Relaxed structures: Li2InNiF8

Hydrostatic pressure was applied to Li2InNiF8. The atoms and the lattice relaxed at each pressure.

Li2InNiF8 (Cmmm), spin-polarized, relaxed in HSE06 (VASP):
{"group": "Cmmm", "cell": {"a": 6.515, "b": 6.609, "c": 6.279}, "sites": [["F", "4g", 0.2278, 0, 0], ["F", "4h", 0.1903, 0, 0.5], ["F", "8n", 0, 0.3053, 0.2303], ["In", "2c", 0, 0.5, 0.5], ["Li", "4k", 0, 0, 0.2502], ["Ni", "2b", 0, 0.5, 0]]}

Li2InNiF8 (Cmmm), spin-polarized, relaxed in PBEsol (VASP):
{"group": "Cmmm", "cell": {"a": 6.469, "b": 6.604, "c": 6.262}, "sites": [["F", "4g", 0.2236, 0, 0], ["F", "4h", 0.1878, 0, 0.5], ["F", "8n", 0, 0.304, 0.2296], ["In", "2c", 0, 0.5, 0.5], ["Li", "4k", 0, 0, 0.2467], ["Ni", "2b", 0, 0.5, 0]]}

Li2InNiF8 (Cmmm), spin-polarized, relaxed in r2SCAN (VASP):
{"group": "Cmmm", "cell": {"a": 6.46, "b": 6.508, "c": 6.264}, "sites": [["F", "4g", 0.2232, 0, 0], ["F", "4h", 0.1879, 0, 0.5], ["F", "8n", 0, 0.3018, 0.2297], ["In", "2c", 0, 0.5, 0.5], ["Li", "4k", 0, 0, 0.2466], ["Ni", "2b", 0, 0.5, 0]]}

Li2InNiF8 (Cmmm), at 3 GPa, spin-polarized, relaxed in HSE06 (VASP):
{"group": "Cmmm", "cell": {"a": 6.425, "b": 6.453, "c": 6.242}, "sites": [["F", "4g", 0.2246, 0, 0], ["F", "4h", 0.1882, 0, 0.5], ["F", "8n", 0, 0.3017, 0.2297], ["In", "2c", 0, 0.5, 0.5], ["Li", "4k", 0, 0, 0.2467], ["Ni", "2b", 0, 0.5, 0]]}

Li2InNiF8 (Cmmm), at 3 GPa, spin-polarized, relaxed in PBEsol (VASP):
{"group": "Cmmm", "cell": {"a": 6.384, "b": 6.451, "c": 6.222}, "sites": [["F", "4g", 0.2209, 0, 0], ["F", "4h", 0.1858, 0, 0.5], ["F", "8n", 0, 0.3005, 0.2292], ["In", "2c", 0, 0.5, 0.5], ["Li", "4k", 0, 0, 0.2447], ["Ni", "2b", 0, 0.5, 0]]}

Li2InNiF8 (Cmmm), at 3 GPa, spin-polarized, relaxed in r2SCAN (VASP):
{"group": "Cmmm", "cell": {"a": 6.383, "b": 6.391, "c": 6.223}, "sites": [["F", "4g", 0.2208, 0, 0], ["F", "4h", 0.1861, 0, 0.5], ["F", "8n", 0, 0.2991, 0.2293], ["In", "2c", 0, 0.5, 0.5], ["Li", "4k", 0, 0, 0.2462], ["Ni", "2b", 0, 0.5, 0]]}

Li2InNiF8 (Cmmm), at 6 GPa, spin-polarized, relaxed in HSE06 (VASP):
{"group": "Cmmm", "cell": {"a": 6.345, "b": 6.354, "c": 6.203}, "sites": [["F", "4i", 0, 0.2223, 0], ["F", "4j", 0, 0.1865, 0.5], ["F", "8o", 0.2008, 0.5, 0.2293], ["In", "2c", 0, 0.5, 0.5], ["Li", "4k", 0, 0, 0.2459], ["Ni", "2b", 0, 0.5, 0]]}

Li2InNiF8 (Cmmm), at 6 GPa, spin-polarized, relaxed in PBEsol (VASP):
{"group": "Cmmm", "cell": {"a": 6.314, "b": 6.345, "c": 6.184}, "sites": [["F", "4g", 0.2186, 0, 0], ["F", "4h", 0.1842, 0, 0.5], ["F", "8n", 0, 0.2981, 0.2289], ["In", "2c", 0, 0.5, 0.5], ["Li", "4k", 0, 0, 0.2434], ["Ni", "2b", 0, 0.5, 0]]}

Li2InNiF8 (Cmmm), at 6 GPa, spin-polarized, relaxed in r2SCAN (VASP):
{"group": "Cmmm", "cell": {"a": 6.302, "b": 6.314, "c": 6.185}, "sites": [["F", "4i", 0, 0.2186, 0], ["F", "4j", 0, 0.1845, 0.5], ["F", "8o", 0.2028, 0.5, 0.2289], ["In", "2c", 0, 0.5, 0.5], ["Li", "4k", 0, 0, 0.2429], ["Ni", "2b", 0, 0.5, 0]]}

Li2InNiF8 (Cmmm), at 9 GPa, spin-polarized, relaxed in HSE06 (VASP):
{"group": "Cmmm", "cell": {"a": 6.263, "b": 6.291, "c": 6.168}, "sites": [["F", "4i", 0, 0.2202, 0], ["F", "4j", 0, 0.185, 0.5], ["F", "8o", 0.2026, 0.5, 0.229], ["In", "2c", 0, 0.5, 0.5], ["Li", "4k", 0, 0, 0.2447], ["Ni", "2b", 0, 0.5, 0]]}

Li2InNiF8 (Cmmm), at 9 GPa, spin-polarized, relaxed in PBEsol (VASP):
{"group": "Cmmm", "cell": {"a": 6.254, "b": 6.263, "c": 6.148}, "sites": [["F", "4g", 0.2166, 0, 0], ["F", "4h", 0.1828, 0, 0.5], ["F", "8n", 0, 0.2963, 0.2286], ["In", "2c", 0, 0.5, 0.5], ["Li", "4k", 0, 0, 0.2426], ["Ni", "2b", 0, 0.5, 0]]}

Li2InNiF8 (Cmmm), at 9 GPa, spin-polarized, relaxed in r2SCAN (VASP):
{"group": "Cmmm", "cell": {"a": 6.23, "b": 6.258, "c": 6.148}, "sites": [["F", "4i", 0, 0.2168, 0], ["F", "4j", 0, 0.1832, 0.5], ["F", "8o", 0.2044, 0.5, 0.2286], ["In", "2c", 0, 0.5, 0.5], ["Li", "4k", 0, 0, 0.2419], ["Ni", "2b", 0, 0.5, 0]]}
